Relaxed structures: BaMg6Ag4

In BaMg6Ag4, one Mg atom in 18 (11-fold site) was replaced by Al, Ca or In. All runs used one cell of 33 atoms, in which the atoms and the lattice relaxed.

BaMg6Ag4 (P-6m2), relaxed in r2SCAN:
{"group": "P-6m2", "cell": {"a": 7.974, "c": 4.559}, "sites": [["Ag", "1e", "2/3", "1/3", 0], ["Ag", "3k", 0.2088, 0.4176, 0.5], ["Ba", "1a", 0, 0, 0], ["Mg", "3j", 0.0654, 0.5327, 0], ["Mg", "3k", 0.4116, 0.2058, 0.5]]}

BaMg6Ag4 (P-6m2), relaxed in PBEsol:
{"group": "P-6m2", "cell": {"a": 7.927, "c": 4.499}, "sites": [["Ag", "1e", "2/3", "1/3", 0], ["Ag", "3k", 0.2094, 0.4188, 0.5], ["Ba", "1a", 0, 0, 0], ["Mg", "3j", 0.0654, 0.5327, 0], ["Mg", "3k", 0.4082, 0.2041, 0.5]]}

BaMg6Ag4 (P-6m2), relaxed in HSE06:
{"group": "P-6m2", "cell": {"a": 8.055, "c": 4.573}, "sites": [["Ag", "1e", "2/3", "1/3", 0], ["Ag", "3k", 0.2086, 0.4171, 0.5], ["Ba", "1a", 0, 0, 0], ["Mg", "3j", 0.0651, 0.5325, 0], ["Mg", "3k", 0.4111, 0.2055, 0.5]]}

Al substituting for Mg (11-fold site) in BaMg6Ag4 (P-6m2), 1 in 18, relaxed in r2SCAN:
33
Lattice="3.9586 6.8566 -4.5394 4.0085 -6.8848 -4.5385 -7.9666 0.0291 -4.5385" pbc="T T T"
Al -1.58 -3.658 -9.077
Mg 1.583 -3.669 -9.081
Ag -3.89 -2.324 -9.077
Ag 3.984 -2.311 -9.064
Ba -0.001 -0.028 -9.074
Mg 3.954 0.444 -9.107
Mg -2.415 3.24 -9.048
Ag -1.483 -5.395 -6.873
Ag -0.015 -2.88 -6.871
Ag 1.534 -5.445 -6.805
Mg 4.029 -4.063 -6.795
Mg -3.963 -4.038 -6.814
Mg -5.485 -1.389 -6.829
Mg -2.433 -1.428 -6.821
Mg 2.469 -1.439 -6.787
Mg 5.524 -1.433 -6.802
Ag -2.484 1.424 -6.811
Ag 2.492 1.427 -6.809
Ag 5.461 1.418 -6.808
Mg -0.013 2.83 -6.812
Ag 3.969 3.986 -6.808
Mg -1.551 5.467 -6.808
Mg 1.502 5.453 -6.805
Ag -5.479 1.483 -6.745
Ag -4.035 4.011 -6.743
Mg -1.589 -3.645 -4.552
Mg 1.609 -3.631 -4.565
Ag -3.973 -2.264 -4.552
Ba -7.942 0.044 -4.542
Ba -0.002 0.002 -4.539
Mg 3.95 0.423 -4.512
Mg -3.997 0.493 -4.535
Mg 2.363 3.199 -4.525

Al substituting for Mg (11-fold site) in BaMg6Ag4 (P-6m2), 1 in 18, relaxed in PBEsol:
33
Lattice="3.9404 6.8251 -4.477 3.9771 -6.8466 -4.4775 -7.9179 0.021 -4.4775" pbc="T T T"
Al -1.577 -3.64 -8.955
Ag -3.872 -2.315 -8.955
Ba -0.004 -0.027 -8.951
Mg 3.93 0.444 -8.983
Ag 3.959 -2.294 -8.943
Mg -2.397 3.22 -8.926
Ag -1.473 -5.368 -6.787
Ag -0.017 -2.873 -6.783
Ag 1.51 -5.413 -6.713
Mg 3.995 -4.061 -6.705
Mg -3.947 -4.045 -6.721
Mg -5.478 -1.374 -6.734
Mg -2.403 -1.409 -6.728
Mg 2.428 -1.416 -6.698
Mg 5.506 -1.406 -6.711
Ag -2.475 1.42 -6.719
Ag 2.483 1.425 -6.716
Ag 5.418 1.422 -6.716
Mg -0.008 2.791 -6.719
Ag 3.948 3.962 -6.716
Mg -1.559 5.45 -6.716
Mg 1.519 5.436 -6.713
Ag -5.438 1.472 -6.649
Ag -4.006 3.98 -6.645
Mg -1.58 -3.632 -4.495
Mg 1.597 -3.613 -4.503
Ag -3.951 -2.261 -4.489
Ba -7.897 0.038 -4.481
Ba -0.002 0.001 -4.477
Mg 3.928 0.423 -4.451
Mg -3.961 0.478 -4.475
Mg -2.394 3.191 -4.48
Mg 2.355 3.184 -4.46

Al substituting for Mg (11-fold site) in BaMg6Ag4 (P-6m2), 1 in 18, relaxed in HSE06:
33
Lattice="3.9869 6.9055 -4.5623 4.0559 -6.9445 -4.561 -8.042 0.0402 -4.561" pbc="T T T"
Mg 3.985 0.443 -9.156
Al -1.589 -3.685 -9.122
Mg 1.603 -3.698 -9.127
Ag -3.921 -2.338 -9.122
Ag 4.026 -2.335 -9.107
Ba 0.002 -0.028 -9.119
Mg -2.446 3.274 -9.09
Ag -1.492 -5.438 -6.912
Ag -0.009 -2.9 -6.909
Mg -5.537 -1.39 -6.863
Mg -2.447 -1.437 -6.858
Ag 1.559 -5.49 -6.842
Mg -3.993 -4.07 -6.85
Mg 4.077 -4.106 -6.826
Mg 2.492 -1.453 -6.821
Mg 5.585 -1.45 -6.834
Ag -2.508 1.436 -6.842
Ag 2.51 1.435 -6.844
Ag 5.511 1.423 -6.843
Ag -5.535 1.499 -6.775
Mg -0.017 2.849 -6.845
Ag 4 4.015 -6.841
Ag -4.078 4.052 -6.772
Mg -1.576 5.514 -6.843
Mg 1.511 5.496 -6.84
Mg -1.6 -3.669 -4.579
Mg 1.628 -3.658 -4.591
Ag -4.007 -2.278 -4.577
Ba -0.001 0.001 -4.561
Ba -8.016 0.053 -4.565
Mg -4.037 0.502 -4.557
Mg 3.983 0.42 -4.532
Mg 2.378 3.221 -4.544

Ca substituting for Mg (11-fold site) in BaMg6Ag4 (P-6m2), 1 in 18, relaxed in r2SCAN:
33
Lattice="4.0459 7.0076 -4.5545 4.0089 -6.98 -4.5449 -8.0493 -0.0182 -4.5449" pbc="T T T"
Ca -1.605 -3.735 -9.093
Ba 0.007 0.044 -9.102
Ba 8.024 0.006 -9.094
Mg -3.979 0.46 -9.125
Mg 4.066 0.469 -9.074
Mg -2.373 3.24 -9.121
Ag 0.021 4.624 -9.076
Mg 3.95 -4.092 -6.857
Mg 2.497 -1.388 -6.859
Mg 5.54 -1.384 -6.862
Ag -5.55 1.356 -6.903
Ag -3.949 4.131 -6.909
Ag 1.419 -5.497 -6.844
Mg -4.077 -4.118 -6.779
Mg -5.595 -1.48 -6.782
Mg -2.527 -1.387 -6.784
Ag -2.576 1.508 -6.797
Ag 2.526 1.479 -6.827
Ag 5.528 1.485 -6.825
Mg 0.026 2.872 -6.819
Ag 4.031 4.087 -6.824
Mg -1.493 5.538 -6.825
Mg 1.575 5.555 -6.832
Ag -1.54 -5.619 -6.732
Ag 0.063 -2.846 -6.738
Mg -1.617 -3.739 -4.555
Mg -2.301 3.279 -4.556
Ag 0.056 4.684 -4.575
Mg 1.625 -3.758 -4.516
Ag 3.908 -2.252 -4.548
Ba 0.006 0.001 -4.548
Mg -3.987 0.36 -4.54
Mg 2.434 3.276 -4.541

Ca substituting for Mg (11-fold site) in BaMg6Ag4 (P-6m2), 1 in 18, relaxed in PBEsol:
33
Lattice="4.0153 6.9547 -4.4995 3.9787 -6.9285 -4.4919 -7.9896 -0.0186 -4.4919" pbc="T T T"
Ca -1.594 -3.708 -8.986
Ba 0.008 0.04 -8.997
Ba 7.966 0.005 -8.983
Mg -3.952 0.456 -9.015
Mg 4.036 0.462 -8.967
Mg -2.353 3.215 -9.014
Ag 0.022 4.595 -8.971
Ag 1.406 -5.455 -6.76
Mg 3.926 -4.091 -6.769
Mg 2.455 -1.37 -6.774
Mg 5.523 -1.372 -6.774
Ag -5.502 1.358 -6.823
Ag -3.925 4.086 -6.829
Ag -1.52 -5.567 -6.652
Mg -4.038 -4.111 -6.707
Ag 0.055 -2.838 -6.657
Mg -5.573 -1.455 -6.706
Mg -2.48 -1.368 -6.712
Ag -2.56 1.497 -6.721
Ag 2.514 1.47 -6.746
Ag 5.481 1.475 -6.744
Mg 0.02 2.825 -6.739
Ag 4.002 4.047 -6.743
Mg -1.503 5.507 -6.744
Mg 1.581 5.53 -6.749
Mg -1.605 -3.711 -4.496
Mg 1.611 -3.729 -4.466
Ag 3.884 -2.239 -4.494
Ba 0.001 0.003 -4.494
Mg -3.965 0.37 -4.491
Mg -2.3 3.254 -4.498
Mg 2.414 3.25 -4.493
Ag 0.05 4.643 -4.517

Ca substituting for Mg (11-fold site) in BaMg6Ag4 (P-6m2), 1 in 18, relaxed in HSE06:
33
Lattice="4.0969 7.0961 -4.5745 4.0341 -7.0491 -4.5581 -8.1217 -0.0309 -4.5581" pbc="T T T"
Mg -4.002 0.463 -9.158
Mg -2.38 3.272 -9.156
Ca -1.624 -3.775 -9.122
Ba 8.094 0.027 -9.129
Ba 0.005 0.053 -9.131
Mg 4.113 0.483 -9.104
Ag 0.032 4.68 -9.108
Ag 1.424 -5.554 -6.865
Mg 3.981 -4.131 -6.875
Mg 2.516 -1.388 -6.889
Mg 5.596 -1.387 -6.883
Ag -5.603 1.356 -6.936
Ag 2.553 1.503 -6.851
Ag 5.588 1.511 -6.851
Ag 4.078 4.145 -6.851
Ag -3.972 4.184 -6.945
Mg -1.499 5.603 -6.851
Mg 1.605 5.625 -6.86
Mg -4.117 -4.173 -6.802
Mg -5.656 -1.505 -6.796
Mg -2.548 -1.402 -6.81
Ag -2.594 1.524 -6.82
Mg 0.034 2.905 -6.841
Ag -1.569 -5.69 -6.74
Ag 0.065 -2.864 -6.749
Mg -1.637 -3.783 -4.566
Ag 3.927 -2.26 -4.564
Ba 0.003 0.006 -4.564
Mg -4.023 0.355 -4.557
Mg -2.313 3.317 -4.57
Mg 2.464 3.32 -4.561
Ag 0.066 4.74 -4.593
Mg 1.639 -3.803 -4.527

In substituting for Mg (11-fold site) in BaMg6Ag4 (P-6m2), 1 in 18, relaxed in r2SCAN:
33
Lattice="3.9774 6.889 -4.5689 3.9972 -6.9009 -4.5694 -7.9749 0.0113 -4.5694" pbc="T T T"
In -1.573 -3.685 -9.139
Ag 3.983 -2.309 -9.128
Ba -0.003 -0.028 -9.132
Mg 3.975 0.445 -9.147
Mg -2.396 3.235 -9.13
Mg 4 -4.061 -6.857
Mg -5.509 -1.414 -6.866
Mg -2.458 -1.422 -6.851
Mg 5.518 -1.422 -6.862
Ag -5.481 1.431 -6.874
Ag -2.49 1.432 -6.859
Ag 2.496 1.442 -6.857
Ag 5.475 1.431 -6.854
Mg -0.009 2.843 -6.855
Ag -3.983 4.032 -6.878
Ag 3.976 4.006 -6.85
Mg -1.531 5.476 -6.854
Mg 1.511 5.475 -6.852
Ag -1.486 -5.467 -6.829
Ag 1.512 -5.461 -6.849
Mg -3.985 -4.057 -6.846
Ag 0.017 -2.87 -6.834
Mg 2.468 -1.423 -6.842
Mg -1.604 -3.661 -4.567
Mg 1.595 -3.664 -4.576
Ag -3.984 -2.284 -4.58
Ag 3.982 -2.299 -4.569
Ba -7.952 0.027 -4.576
Ba -0.001 0.001 -4.569
Mg -3.986 0.468 -4.566
Mg 3.97 0.45 -4.562
Mg -2.398 3.217 -4.573
Mg 2.368 3.219 -4.571

In substituting for Mg (11-fold site) in BaMg6Ag4 (P-6m2), 1 in 18, relaxed in PBEsol:
33
Lattice="3.9554 6.8509 -4.5064 3.9713 -6.8611 -4.5079 -7.9275 0.0087 -4.5079" pbc="T T T"
In -1.576 -3.659 -9.015
Ag 3.958 -2.298 -9.004
Ba -0.002 -0.028 -9.011
Mg 3.952 0.44 -9.021
Mg -2.378 3.216 -9.008
Ag 1.494 -5.428 -6.755
Mg -3.96 -4.058 -6.757
Mg 3.974 -4.063 -6.761
Mg -5.498 -1.393 -6.77
Mg -2.422 -1.403 -6.762
Mg 2.429 -1.404 -6.752
Mg 5.504 -1.403 -6.766
Ag -5.439 1.429 -6.778
Ag -2.481 1.428 -6.767
Ag 2.488 1.437 -6.766
Ag 5.436 1.428 -6.761
Mg -0.006 2.801 -6.764
Ag -3.959 3.997 -6.781
Ag 3.954 3.977 -6.755
Mg -1.541 5.456 -6.761
Mg 1.525 5.455 -6.757
Ag -1.47 -5.432 -6.742
Ag 0.014 -2.866 -6.745
Mg -1.593 -3.642 -4.507
Mg 1.584 -3.645 -4.513
Ag -3.959 -2.271 -4.519
Ag 3.951 -2.282 -4.507
Ba -7.905 0.024 -4.511
Ba 0 -0.001 -4.507
Mg 3.948 0.449 -4.502
Mg -3.963 0.466 -4.505
Mg -2.386 3.198 -4.51
Mg 2.357 3.2 -4.508

In substituting for Mg (11-fold site) in BaMg6Ag4 (P-6m2), 1 in 18, relaxed in HSE06:
33
Lattice="4.0154 6.955 -4.5855 4.0356 -6.9673 -4.5866 -8.0517 0.0113 -4.5866" pbc="T T T"
In -1.593 -3.718 -9.173
Ag 4.021 -2.332 -9.159
Ba -0.002 -0.026 -9.166
Mg 4.012 0.446 -9.183
Mg -2.417 3.268 -9.162
Ag -1.502 -5.522 -6.858
Ag 1.532 -5.517 -6.876
Mg -4.022 -4.098 -6.876
Mg 4.042 -4.105 -6.879
Ag 0.017 -2.896 -6.863
Mg -5.564 -1.424 -6.89
Mg -2.476 -1.437 -6.88
Mg 2.487 -1.437 -6.869
Mg 5.573 -1.436 -6.883
Ag -5.535 1.444 -6.896
Ag -2.509 1.442 -6.883
Ag 5.529 1.444 -6.879
Ag 2.517 1.454 -6.885
Mg -0.01 2.868 -6.88
Ag 4.015 4.047 -6.873
Ag -4.021 4.072 -6.901
Mg -1.55 5.531 -6.879
Mg 1.527 5.529 -6.878
Mg -1.619 -3.693 -4.587
Mg 1.61 -3.698 -4.595
Ag -4.022 -2.306 -4.6
Ag 4.016 -2.319 -4.586
Ba -8.031 0.025 -4.593
Ba -0.001 0 -4.586
Mg -4.026 0.472 -4.583
Mg 4.007 0.454 -4.577
Mg -2.423 3.25 -4.59
Mg 2.388 3.247 -4.586
